Relaxed structures from a DFT study of Pb on Al's site in AlAs (F-43m)

They can include metastable forms and reference structures, such as a clean host or a free molecule. Learned potentials proposed many of the starting structures, and made any amorphous part.

A periodic cell (Al26As27Pb, charge +1), relaxed in HSE06:
54
Lattice="-8.5181 0 8.5181 0 8.5181 8.5181 -8.5181 8.5181 0" pbc="T T T"
Al -2.884 2.879 0.019
Al -5.656 5.648 0.041
Al -2.834 5.655 2.842
Al -2.863 0.006 2.867
Al -0.016 2.878 2.888
Al -8.47 5.65 2.86
Al -5.634 8.462 2.882
As -4.268 4.256 4.256
As -7.096 7.095 4.279
As -9.937 9.933 4.259
Al -8.489 2.878 5.632
Al -2.883 8.469 5.632
Al -5.649 0.009 5.651
Al -2.848 2.832 5.667
Al -0.031 5.643 5.654
Al -11.349 5.686 5.682
Al -5.678 5.663 5.688
Al -8.521 8.518 5.686
Al -5.687 11.352 5.69
As -7.105 4.258 7.111
As -9.94 7.105 7.1
As -4.267 7.097 7.103
As -12.775 9.936 7.096
As -7.102 9.938 7.099
As -9.946 12.762 7.091
Pb -8.52 0.07 8.509
Al -5.632 2.874 8.501
Al -2.858 5.648 8.489
Al -8.52 5.688 8.519
Al -11.355 8.517 8.517
Al -5.687 8.516 8.517
Al -8.522 11.349 8.514
As -9.928 4.254 9.93
As -12.759 7.088 9.941
As -7.099 7.101 9.937
As -9.939 9.937 9.932
As -4.255 9.927 9.931
As -7.093 12.754 9.941
As -12.765 12.789 9.95
As -10.01 15.517 10.024
As -15.472 10.053 10.084
Al -8.521 8.514 11.347
Al -11.344 11.352 11.347
Al -5.679 5.687 11.353
Al -5.671 11.336 11.36
As -9.936 7.093 12.765
As -7.103 9.926 12.774
As -12.78 9.957 12.772
As -15.598 12.791 12.788
As -9.942 12.794 12.762
As -12.777 15.61 12.78
As -10.087 10.07 15.459
As -15.531 15.515 15.535
As -12.792 12.797 15.606

A periodic cell (Al26As27Pb, charge +1), relaxed in DD-RSH-CAM:
54
Lattice="-8.5181 0 8.5181 0 8.5181 8.5181 -8.5181 8.5181 0" pbc="T T T"
Al -2.885 2.881 0.018
Al -5.655 5.647 0.042
Al -2.834 5.656 2.841
Al -2.864 0.005 2.869
Al -0.014 2.88 2.89
Al -8.47 5.65 2.861
Al -5.634 8.463 2.884
As -4.269 4.26 4.259
As -7.098 7.098 4.279
As -9.936 9.934 4.257
Al -8.488 2.879 5.633
Al -2.882 8.468 5.633
Al -5.649 0.01 5.652
Al -2.848 2.83 5.666
Al -0.033 5.645 5.656
Al -11.349 5.687 5.683
Al -5.68 5.665 5.689
Al -8.521 8.52 5.687
Al -5.687 11.352 5.69
As -7.107 4.26 7.113
As -9.94 7.106 7.101
As -4.268 7.099 7.105
As -12.776 9.938 7.098
As -7.103 9.941 7.101
As -9.947 12.761 7.091
Pb -8.52 0.071 8.507
Al -5.633 2.875 8.502
Al -2.856 5.65 8.488
Al -8.521 5.69 8.521
Al -11.355 8.518 8.518
Al -5.687 8.518 8.519
Al -8.522 11.351 8.516
As -9.928 4.254 9.93
As -12.759 7.09 9.942
As -7.099 7.103 9.938
As -9.939 9.938 9.934
As -4.254 9.928 9.932
As -12.763 12.791 9.949
As -7.091 12.754 9.943
As -10.01 15.517 10.026
As -15.47 10.054 10.087
Al -8.521 8.516 11.348
Al -11.343 11.354 11.347
Al -5.679 5.687 11.352
Al -5.668 11.338 11.363
As -9.937 7.094 12.765
As -7.101 9.929 12.774
As -12.778 9.958 12.773
As -15.599 12.795 12.792
As -9.943 12.795 12.763
As -12.779 15.609 12.782
As -10.089 10.073 15.458
As -15.528 15.514 15.534
As -12.793 12.799 15.604
